Relaxed structures: Ga3Al5As7Sb

In Ga3Al5As7Sb, one Ga atom in 6 (site 2 of 3) was replaced by Si, Sn or Hg. All runs used one cell of 32 atoms, in which the atoms and the lattice relaxed.

Ga3Al5As7Sb (Cm), relaxed in r2SCAN+D3(BJ):
{"group": "Cm", "cell": {"a": 13.383, "b": 4.041, "c": 13.981, "beta": 100.1}, "sites": [["Al", "2a", 0.0003, 0.5, 0.2615], ["Al", "2a", 0.2463, 0, 0.8728], ["Al", "2a", 0.251, 0, 0.3778], ["Al", "2a", 0.494, 0.5, 0.9874], ["Al", "2a", 0.4975, 0, 0.7461], ["As", "2a", 0.0602, 0, 0.836], ["As", "2a", 0.0624, 0.5, 0.5937], ["As", "2a", 0.0647, 0, 0.3503], ["As", "2a", 0.3092, 0.5, 0.9646], ["As", "2a", 0.3109, 0, 0.7179], ["As", "2a", 0.3135, 0.5, 0.4699], ["As", "2a", 0.3158, 0, 0.2231], ["Ga", "2a", 0.0005, 0, 0.503], ["Ga", "2a", 0.2491, 0.5, 0.6246], ["Ga", "2a", 0.2609, 0.5, 0.1268], ["Sb", "2a", 0.0635, 0.5, 0.0946]]}

Ga3Al5As7Sb (Cm), relaxed in HSE06:
{"group": "Cm", "cell": {"a": 13.463, "b": 4.062, "c": 14.071, "beta": 100.05}, "sites": [["Al", "2a", 0.0002, 0.5, 0.261], ["Al", "2a", 0.2466, 0, 0.8728], ["Al", "2a", 0.2508, 0, 0.3776], ["Al", "2a", 0.4942, 0.5, 0.9877], ["Al", "2a", 0.4978, 0, 0.7465], ["As", "2a", 0.0605, 0, 0.8365], ["As", "2a", 0.0623, 0.5, 0.5939], ["As", "2a", 0.0646, 0, 0.3499], ["As", "2a", 0.3095, 0.5, 0.9646], ["As", "2a", 0.3112, 0, 0.7181], ["As", "2a", 0.3132, 0.5, 0.4697], ["As", "2a", 0.3159, 0, 0.2231], ["Ga", "2a", 0.0003, 0, 0.5028], ["Ga", "2a", 0.2492, 0.5, 0.6247], ["Ga", "2a", 0.2607, 0.5, 0.1267], ["Sb", "2a", 0.0633, 0.5, 0.0944]]}

Si substituting for Ga (site 2 of 3) in Ga3Al5As7Sb (Cm), 1 in 6, relaxed in r2SCAN:
32
Lattice="6.6826 2.0536 -0.0153 0.0004 8.2138 0.001 4.2205 -2.0516 13.7163" pbc="T T T"
Sb 0.61 2.035 1.304
Sb 0.595 6.178 1.317
Ga 3.185 2.052 1.732
Ga 3.171 6.163 1.738
As 3.671 4.108 3.034
As 3.66 8.214 3.054
Al 6.034 4.115 3.604
Al 6.034 8.204 3.628
As 6.706 6.149 4.798
As 6.66 2.064 4.869
Al 2.463 -0.008 5.206
Al 2.461 4.118 5.172
As 3.115 2.06 6.443
As 3.038 6.156 6.429
Ga 5.46 6.161 6.899
Si 5.487 2.055 6.951
As 6.025 0.02 8.079
As 6.048 4.089 8.073
Ga 8.474 8.229 8.539
Ga 8.498 4.095 8.563
As 9.054 2.049 9.827
As 9.043 6.168 9.806
Al 4.803 0.017 10.223
Al 4.801 4.093 10.211
As 5.422 6.159 11.417
As 5.406 2.059 11.468
Al 7.814 2.057 11.968
Al 7.823 6.161 11.957
As 8.433 0 13.2
As 8.428 4.111 13.21
Al 4.176 6.16 13.529
Al 10.846 4.11 13.565

Si substituting for Ga (site 2 of 3) in Ga3Al5As7Sb (Cm), 1 in 6, relaxed in PBEsol:
32
Lattice="6.6791 2.0473 -0.0179 -0.0006 8.1918 -0.0024 4.2149 -2.0522 13.7006" pbc="T T T"
Sb 0.61 2.023 1.302
Sb 0.598 6.167 1.318
Ga 3.182 2.045 1.726
Ga 3.172 6.148 1.732
As 3.665 4.094 3.021
As 3.659 8.195 3.041
Al 6.029 4.098 3.594
Al 6.032 8.182 3.621
As 6.704 6.127 4.789
As 6.664 2.057 4.861
Al 2.467 -0.008 5.195
Al 2.463 4.103 5.161
As 3.111 2.053 6.437
As 3.034 6.138 6.423
Si 5.476 2.046 6.93
Ga 5.45 6.139 6.879
As 6.025 0.02 8.073
As 6.044 4.07 8.066
Ga 8.49 4.076 8.549
Ga 8.468 8.206 8.528
As 9.045 2.041 9.817
As 9.026 6.145 9.787
Al 4.796 0.017 10.215
Al 4.785 4.069 10.195
As 5.415 6.133 11.39
As 5.4 2.05 11.459
Al 7.812 6.135 11.94
Al 7.807 2.048 11.958
As 8.422 -0.008 13.185
As 8.421 4.096 13.196
Al 4.167 6.133 13.501
Al 10.839 4.094 13.553

Si substituting for Ga (site 2 of 3) in Ga3Al5As7Sb (Cm), 1 in 6, relaxed in r2SCAN+D3(BJ):
32
Lattice="6.6507 2.0443 -0.0186 0.0001 8.1777 0.0005 4.1938 -2.0435 13.6382" pbc="T T T"
Sb 0.607 2.024 1.296
Sb 0.593 6.152 1.311
Ga 3.171 2.042 1.722
Ga 3.159 6.136 1.728
As 3.652 4.088 3.015
As 3.643 8.179 3.035
Al 6.005 4.095 3.582
Al 6.006 8.169 3.607
As 6.629 2.055 4.84
As 6.674 6.12 4.768
Al 2.449 4.099 5.144
Al 2.451 -0.007 5.177
As 3.098 2.051 6.407
As 3.021 6.129 6.393
Si 5.457 2.046 6.909
Ga 5.431 6.133 6.857
As 5.992 0.02 8.031
As 6.014 4.07 8.025
Ga 8.451 4.075 8.511
Ga 8.428 8.193 8.487
As 8.991 6.139 9.745
As 9.004 2.04 9.768
Al 4.769 4.073 10.149
Al 4.773 0.018 10.164
As 5.389 6.13 11.345
As 5.373 2.05 11.4
Al 7.77 2.048 11.899
Al 7.777 6.132 11.887
As 8.384 -0.002 13.121
As 8.38 4.092 13.132
Al 4.148 6.131 13.448
Al 10.788 4.092 13.485

Si substituting for Ga (site 2 of 3) in Ga3Al5As7Sb (Cm), 1 in 6, relaxed in HSE06:
32
Lattice="6.6986 2.048 -0.0242 0.0006 8.1905 0.0001 4.2127 -2.0471 13.7316" pbc="T T T"
Sb 0.606 2.028 1.301
Sb 0.595 6.163 1.316
Ga 3.184 2.044 1.727
Ga 3.174 6.147 1.734
As 3.686 4.095 3.037
As 3.68 8.191 3.058
Al 6.055 4.102 3.592
Al 6.058 8.183 3.618
As 6.734 6.13 4.793
As 6.689 2.06 4.865
Al 2.479 -0.008 5.209
Al 2.476 4.105 5.177
As 3.04 6.138 6.441
As 3.124 2.054 6.456
Si 5.491 2.05 6.936
Ga 5.465 6.144 6.887
As 6.019 0.026 8.091
As 6.037 4.072 8.086
Ga 8.474 8.207 8.54
Ga 8.494 4.079 8.561
As 9.061 2.044 9.84
As 9.041 6.147 9.815
Al 4.793 0.02 10.236
Al 4.784 4.077 10.219
As 5.411 6.138 11.426
As 5.401 2.054 11.483
Al 7.814 2.052 11.979
Al 7.815 6.14 11.964
As 8.433 -0.003 13.21
As 8.432 4.1 13.223
Al 4.162 6.141 13.539
Al 10.853 4.099 13.571

Sn substituting for Ga (site 2 of 3) in Ga3Al5As7Sb (Cm), 1 in 6, relaxed in r2SCAN:
32
Lattice="6.7462 2.0584 -0.0043 0.0009 8.2305 0.001 4.2833 -2.0553 13.8705" pbc="T T T"
Sb 0.619 2.08 1.303
Sb 0.623 6.151 1.29
Ga 3.202 2.065 1.749
Ga 3.207 6.165 1.74
As 3.7 4.117 3.076
As 3.697 8.228 3.058
Al 6.09 4.142 3.597
Al 6.081 8.205 3.578
As 6.776 2.049 4.728
As 6.735 6.182 4.829
Al 2.455 -0.023 5.194
Al 2.432 4.138 5.202
As 2.926 2.059 6.467
As 3.051 6.171 6.498
Ga 5.487 6.178 6.926
Sn 5.533 2.059 7.066
As 6.159 4.312 8.322
As 6.174 8.04 8.314
Ga 8.598 4.149 8.704
Ga 8.625 8.202 8.685
As 9.172 2.057 9.943
As 9.221 6.179 9.99
Al 4.871 -0.032 10.39
Al 4.901 4.154 10.424
As 5.517 2.049 11.571
As 5.506 6.188 11.669
Al 7.932 2.054 12.102
Al 7.936 6.182 12.124
As 8.55 0.008 13.374
As 8.548 4.112 13.357
Al 4.24 2.056 13.67
Al 10.976 8.238 13.747

Sn substituting for Ga (site 2 of 3) in Ga3Al5As7Sb (Cm), 1 in 6, relaxed in PBEsol:
32
Lattice="6.7386 2.058 -0.0076 0.0032 8.2212 -0.0004 4.2715 -2.0541 13.8354" pbc="T T T"
Sb 0.619 2.079 1.302
Sb 0.627 6.144 1.289
Ga 3.198 2.062 1.741
Ga 3.206 6.158 1.734
As 3.691 8.22 3.04
As 3.695 4.112 3.059
Al 6.082 4.139 3.589
Al 6.073 8.197 3.569
As 6.769 2.05 4.717
As 6.732 6.177 4.815
Al 2.455 -0.025 5.181
Al 2.436 4.135 5.185
As 2.925 2.057 6.452
As 3.047 6.164 6.483
Ga 5.477 6.171 6.9
Sn 5.525 2.057 7.048
As 6.149 4.304 8.296
As 6.166 8.033 8.29
Ga 8.585 4.142 8.678
Ga 8.612 8.196 8.66
As 9.152 2.056 9.912
As 9.201 6.172 9.957
Al 4.854 -0.03 10.363
Al 4.888 4.146 10.397
As 5.507 2.046 11.538
As 5.495 6.182 11.634
Al 7.918 2.052 12.072
Al 7.921 6.174 12.09
As 8.532 0.008 13.34
As 8.531 4.109 13.323
Al 4.229 2.053 13.635
Al 10.959 8.229 13.71

Sn substituting for Ga (site 2 of 3) in Ga3Al5As7Sb (Cm), 1 in 6, relaxed in r2SCAN+D3(BJ):
32
Lattice="6.7125 2.0494 -0.0051 0.0006 8.1958 0.0015 4.2601 -2.046 13.7911" pbc="T T T"
Sb 0.616 2.071 1.297
Sb 0.62 6.124 1.284
Ga 3.187 2.057 1.739
Ga 3.193 6.139 1.73
As 3.677 8.194 3.039
As 3.681 4.1 3.057
Al 6.059 4.123 3.579
Al 6.049 8.172 3.561
As 6.74 2.041 4.706
As 6.703 6.156 4.798
Al 2.443 -0.022 5.166
Al 2.421 4.121 5.173
As 2.915 2.051 6.43
As 3.033 6.145 6.46
Ga 5.456 6.151 6.88
Sn 5.506 2.05 7.036
As 6.128 4.298 8.273
As 6.143 8 8.266
Ga 8.581 8.167 8.635
Ga 8.555 4.133 8.654
As 9.122 2.049 9.882
As 9.174 6.153 9.932
Al 4.842 -0.032 10.328
Al 4.875 4.137 10.364
As 5.487 2.04 11.5
As 5.476 6.163 11.601
Al 7.89 2.045 12.032
Al 7.894 6.156 12.055
As 8.504 0.009 13.296
As 8.502 4.095 13.279
Al 4.217 2.047 13.59
Al 10.918 8.203 13.668

Sn substituting for Ga (site 2 of 3) in Ga3Al5As7Sb (Cm), 1 in 6, relaxed in HSE06:
32
Lattice="6.7661 2.0567 -0.0018 0.0052 8.2095 -0.0001 4.3 -2.0498 13.9" pbc="T T T"
Sb 0.625 2.073 1.302
Sb 0.628 6.138 1.29
Ga 3.215 6.151 1.742
Ga 3.21 2.062 1.754
As 3.719 4.108 3.088
As 3.716 8.208 3.068
Al 6.116 4.135 3.595
Al 6.104 8.184 3.577
As 6.807 2.045 4.734
As 6.764 6.168 4.839
Al 2.467 -0.028 5.203
Al 2.442 4.128 5.21
As 2.93 2.05 6.487
As 3.068 6.153 6.516
Ga 5.511 6.166 6.944
Sn 5.534 2.059 7.047
As 6.179 4.275 8.342
As 6.195 8.056 8.329
Ga 8.624 4.136 8.734
Ga 8.654 8.191 8.706
As 9.21 2.054 9.979
As 9.25 6.169 10.017
Al 4.89 -0.023 10.417
Al 4.915 4.137 10.448
As 5.542 2.046 11.607
As 5.534 6.172 11.688
Al 7.961 2.051 12.135
Al 7.966 6.169 12.153
As 8.583 0.01 13.408
As 8.584 4.105 13.39
Al 4.257 2.052 13.702
Al 11.017 8.221 13.77

Hg substituting for Ga (site 2 of 3) in Ga3Al5As7Sb (Cm), 1 in 6, relaxed in r2SCAN:
32
Lattice="6.7831 2.0093 0.0196 -0.0038 8.0496 0.0032 4.3566 -2.0091 13.9984" pbc="T T T"
Sb 0.641 2.046 1.343
Sb 0.657 6.002 1.321
Ga 3.23 2.017 1.789
Ga 3.244 6.029 1.783
As 3.743 8.048 3.123
As 3.736 4.023 3.152
Al 6.129 8.041 3.633
Al 6.138 4.021 3.673
As 6.857 1.988 4.783
As 6.775 6.05 4.91
Al 2.45 -0.001 5.261
Al 2.432 4.028 5.295
As 2.954 2.011 6.562
As 3.101 6.042 6.586
Hg 5.512 2.021 7.018
Ga 5.545 6.04 7.035
As 6.254 -0.093 8.399
As 6.21 4.124 8.425
Ga 8.629 4.049 8.766
Ga 8.672 8.022 8.778
As 9.28 2.015 10.062
As 9.306 6.031 10.111
Al 4.949 -0.023 10.45
Al 4.953 4.058 10.494
As 5.61 2.005 11.691
As 5.584 6.054 11.787
Al 8.032 2.008 12.21
Al 8.02 6.044 12.235
As 8.649 0.007 13.536
As 8.65 4.02 13.519
Al 4.304 2.01 13.743
Al 11.072 8.055 13.857

Hg substituting for Ga (site 2 of 3) in Ga3Al5As7Sb (Cm), 1 in 6, relaxed in PBEsol:
32
Lattice="6.771 2.006 0.0184 -0.0038 8.0361 0.0036 4.3463 -2.005 13.9712" pbc="T T T"
Sb 0.639 2.046 1.342
Sb 0.658 5.988 1.318
Ga 3.222 2.015 1.784
Ga 3.239 6.019 1.779
As 3.726 4.016 3.144
As 3.731 8.035 3.114
Al 6.117 8.026 3.621
Al 6.126 4.016 3.665
As 6.839 1.983 4.783
As 6.761 6.04 4.904
Al 2.449 -0.001 5.251
Al 2.429 4.023 5.284
As 2.961 2.009 6.555
As 3.097 6.032 6.578
Hg 5.505 2.017 7.003
Ga 5.534 6.029 7.024
As 6.239 -0.083 8.372
As 6.195 4.107 8.4
Ga 8.609 4.043 8.748
Ga 8.653 8.008 8.76
As 9.258 2.013 10.037
As 9.283 6.021 10.089
Al 4.936 -0.023 10.425
Al 4.941 4.054 10.473
As 5.602 2.002 11.661
As 5.572 6.047 11.765
Al 8.018 2.005 12.187
Al 8.004 6.035 12.212
As 8.629 0.007 13.514
As 8.629 4.014 13.496
Al 4.296 2.007 13.713
Al 11.052 8.043 13.838

Hg substituting for Ga (site 2 of 3) in Ga3Al5As7Sb (Cm), 1 in 6, relaxed in r2SCAN+D3(BJ):
32
Lattice="6.7518 1.9978 0.0194 -0.0042 8.0049 0.0037 4.3363 -1.9974 13.9382" pbc="T T T"
Sb 0.637 2.037 1.341
Sb 0.655 5.966 1.317
Ga 3.216 2.006 1.781
Ga 3.231 5.995 1.775
As 3.718 4 3.14
As 3.724 8.003 3.11
Al 6.1 7.996 3.617
Al 6.108 3.998 3.659
As 6.826 1.976 4.765
As 6.744 6.016 4.89
Al 2.441 -0.002 5.238
Al 2.421 4.007 5.272
As 2.94 2 6.535
As 3.088 6.008 6.559
Hg 5.487 2.011 6.991
Ga 5.519 6.006 7.003
As 6.226 -0.093 8.362
As 6.181 4.104 8.391
Ga 8.589 4.026 8.728
Ga 8.632 7.977 8.739
As 9.237 2.004 10.017
As 9.262 5.997 10.069
Al 4.925 -0.023 10.402
Al 4.928 4.037 10.449
As 5.586 1.994 11.637
As 5.558 6.022 11.739
Al 7.994 1.996 12.156
Al 7.981 6.011 12.182
As 8.607 0.007 13.479
As 8.608 3.998 13.461
Al 4.283 1.999 13.678
Al 11.019 8.011 13.798

Hg substituting for Ga (site 2 of 3) in Ga3Al5As7Sb (Cm), 1 in 6, relaxed in HSE06:
32
Lattice="6.783 2.0163 0.0121 -0.0029 8.0744 0.001 4.3418 -2.0187 14.0042" pbc="T T T"
Sb 0.637 2.052 1.334
Sb 0.653 6.023 1.315
Ga 3.228 2.023 1.782
Ga 3.242 6.049 1.776
As 3.733 4.036 3.147
As 3.742 8.074 3.119
Al 6.136 8.067 3.62
Al 6.141 4.036 3.655
As 6.847 1.999 4.779
As 6.77 6.067 4.9
Al 2.45 -0.001 5.258
Al 2.432 4.039 5.29
As 2.95 2.016 6.564
As 3.086 6.059 6.583
Hg 5.513 2.022 7.012
Ga 5.534 6.056 7.029
As 6.232 -0.093 8.402
As 6.192 4.132 8.423
Ga 8.622 4.057 8.765
Ga 8.661 8.047 8.776
As 9.267 2.018 10.063
As 9.291 6.048 10.106
Al 4.937 -0.027 10.462
Al 4.942 4.066 10.5
As 5.597 2.009 11.699
As 5.572 6.067 11.794
Al 8.021 2.012 12.214
Al 8.011 6.059 12.237
As 8.636 0.003 13.535
As 8.639 4.03 13.518
Al 4.296 2.013 13.759
Al 11.062 8.077 13.863
